Computed properties of ScAlCl6 (C2)

ScAlCl6 was built from YAlCl6 (C2) by replacing Y by Sc.

Method
The geometry is from HSE06+D3 (VASP, 500 eV cutoff) under symmetry constraints. Single-point runs followed with the hybrid DD-r2SCANH+SOC (our DFT code). Values from r2SCAN+D3(BJ) (our DFT code) and r2SCAN+D3(BJ)-ATM+SOC (our DFT code) follow a separate relaxation.

Computing times, on virtual CPUs of a shared AMD EPYC server
Method | k-points | One run
HSE06+D3 (VASP) | 2×2×2 | not given
r2SCAN+D3(BJ) (our DFT code) | 5×5×4 | 58 s on 1 CPU
r2SCAN+D3(BJ)-ATM+SOC (our DFT code) | 5×5×4 | 1.7 min on 1 CPU
TASK (GPAW) | 5×5×4 | not given
DD-r2SCANH+SOC (our DFT code) | 3×3×2 | 3.2 min on 2 CPUs
HSE06+BSE (VASP) | 4×4×4 | not given
One run is the wall time to compute the 8-atom cell from scratch, at fixed geometry with those k-points, plus any analysis of its bands, orbitals and charges, which differs between methods. One run of DD-r2SCANH+SOC (our DFT code) leaves out the run for its permittivity. Semilocal runs correct the energies, forces and stresses of HSE06+D3 (VASP) for a coarse k-mesh, and a single run's time leaves them out. The time of a method with +BSE in its name includes its semilocal bands and screening, but not the run whose gap it borrows.

HSE06+D3 (VASP): In tests on layered crystals, this functional mostly had a layer's own lattice within 1%, but put the layers 2 to 3% too far apart. DD-r2SCANH is a dielectric-dependent global hybrid on r2SCAN, whose share of exact exchange is 1/ε∞. By the cell's electronic permittivity in r2SCAN, 1/ε∞ is 33.2%. The HSE06+D3 k-mesh is coarse, which can put its gap about 0.1 eV off.

Structure
Monoclinic, C2 (No. 5), with a = 6.197 Å, b = 10.727 Å, c = 6.376 Å, β = 108.7°
Al 2a (0, 0.3320, 0)
Cl 4c (0.212, 0.1755, 0.227), 4c (0.268, 0.8404, 0.223), 4c (0.239, 0.4805, 0.225)
Sc 2a (0, 0.9992, 0)

Sc has 6 Cl at 2.48 to 2.49 Å; Al has 6 Cl at 2.32 to 2.33 Å.

Properties
Band gap (eV): HSE06+D3 gives 5.33, r2SCAN+D3(BJ) gives 4.16, r2SCAN+D3(BJ)-ATM+SOC gives 4.16, DD-r2SCANH+SOC gives 7.11
Formation energy (eV/atom): r2SCAN+D3(BJ) gives −2.161
Volume per atom (Å³): HSE06+D3 gives 25.10, r2SCAN+D3(BJ) gives 24.07, r2SCAN+D3(BJ)-ATM+SOC gives 24.27
Harmonic-mean hole mass (m_e): r2SCAN+D3(BJ) gives 1.60, r2SCAN+D3(BJ)-ATM+SOC gives 1.64
Highest TO phonon at Γ (cm⁻¹): HSE06+D3 gives 404, r2SCAN+D3(BJ) gives 399

In HSE06+D3 the gap is indirect; the valence edge is mainly Cl p; the conduction edge is mainly Sc d. Excitons were added by the Bethe-Salpeter equation (HSE06+BSE, in VASP), on PBEsol bands moved rigidly to the gap of HSE06+D3. In tests, such excitons' binding energies lay up to 35% above those of published calculations. The ions are held still. In a polar crystal their screening weakens the real binding, at times severalfold if it is well under 1 eV. The equation's k-mesh and limited bands can put its refractive index 5% off, or 10% near the absorption edge. HSE06's gap is often 1 to 3 eV too narrow in a wide-gap crystal, and about 1 eV in a thin film, which puts the excitons too low by as much, and an index up to 15% too high. In HSE06+BSE, the lowest direct exciton's binding energy is 1.50 eV, the lowest bright exciton's energy is 4.00 eV and the mean refractive index at 589 nm is 1.96. The binding energy counts from the smallest direct gap, and that exciton is dark or weak.

Stability
At 0 K, HSE06+D3 finds no imaginary vibration at the zone centre.